Relaxed structures: NbMoSe4

In NbMoSe4, one Mo atom in 4 was replaced by Ta or W. All runs used one cell of 24 atoms, in which the atoms and the lattice relaxed.

Ta substituting for Mo in NbMoSe4 (P-6m2), 1 in 4, relaxed in PBE+D3(BJ) (GPAW):
{"group": "P-6m2", "cell": {"a": 6.754, "c": 12.223}, "sites": [["Mo", "3j", 0.5004, 0.0008, 0], ["Nb", "1b", 0, 0, 0.5], ["Nb", "3k", 0.5001, 0.0002, 0.5], ["Se", "2h", "1/3", "2/3", 0.1325], ["Se", "2i", "2/3", "1/3", 0.3617], ["Se", "6n", 0.1667, 0.3335, 0.3614], ["Se", "6n", 0.3371, 0.1686, 0.1349], ["Ta", "1a", 0, 0, 0]]}

W substituting for Mo in NbMoSe4 (P-6m2), 1 in 4, relaxed in PBE+D3(BJ) (GPAW):
{"group": "P-6m2", "cell": {"a": 6.721, "c": 12.32}, "sites": [["Mo", "3j", 0.0009, 0.5005, 0], ["Nb", "1b", 0, 0, 0.5], ["Nb", "3k", 0.5, 0, 0.5], ["Se", "2h", "1/3", "2/3", 0.1332], ["Se", "2i", "2/3", "1/3", 0.3623], ["Se", "6n", 0.1667, 0.3334, 0.3622], ["Se", "6n", 0.3333, 0.1666, 0.1331], ["W", "1a", 0, 0, 0]]}
